Computed properties of GeSc3SbSe7 (P3m1)

GeSc3SbSe7 was derived from GeBi3SbTe7 (P3m1; itself made from GeBi4Te7 by substitution) by replacing Te by Se, then replacing Bi by Sc.

How was it computed?
The geometry is from rVV10 (our DFT code, 420 eV cutoff) under symmetry constraints. Single-point runs followed with r2SCAN (VASP).

Computing times, on virtual CPUs of a shared Intel Xeon (Granite Rapids) server
Method | k-points | One run
rVV10 (our DFT code) | 8×8×1 | 95 s on 1 CPU
r2SCAN (VASP) | 8×8×1 | not given
One run is the wall time to compute the 12-atom cell from scratch, at fixed geometry with those k-points, plus any analysis of its bands, orbitals and charges, which differs between methods.

In rVV10, the valence edge lies off the points of symmetry and was only roughly located, which at times puts the hole mass 10% or more off. The geometry comes from the rVV10 functional, which tends to make lattice constants too large, by up to about 3%.

Where are the atoms?
Trigonal, P3m1 (No. 156), with a = 3.969 Å, c = 22.342 Å
Ge 1a (0, 0, 0.0017)
Sb 1b (1/3, 2/3, 0.5824)
Se 1c (2/3, 1/3, 0.9240), 1a (0, 0, 0.4902), 1a (0, 0, 0.7857), 1a (0, 0, 0.2159), 1b (1/3, 2/3, 0.0768), 1b (1/3, 2/3, 0.3534), 1c (2/3, 1/3, 0.6538)
Sc 1b (1/3, 2/3, 0.8452), 1c (2/3, 1/3, 0.4129), 1c (2/3, 1/3, 0.1580)

Sc has 6 Se at 2.63 to 2.92 Å; Ge has 6 Se at 2.84 to 2.88 Å; Sb has 6 Se at 2.79 to 3.08 Å.

What does the calculation predict?
Property | rVV10 | r2SCAN
Band gap (eV) | 0.84 | 1.07
Formation energy (eV/atom) | −1.104 | n/a
Volume per atom (Å³) | 25.40 | n/a
Bulk modulus (GPa) | 39 | n/a
Harmonic-mean electron mass (m_e) | n/a | 1.455
Harmonic-mean hole mass (m_e) | 1.28 | 1.08
Shear modulus (GPa) | 20 | n/a

In rVV10 the gap is indirect; the valence edge is mainly Se p; the conduction edge is mainly Sc d.

What is known of its stability?
At 0 K, rVV10 finds no imaginary vibration at the zone centre.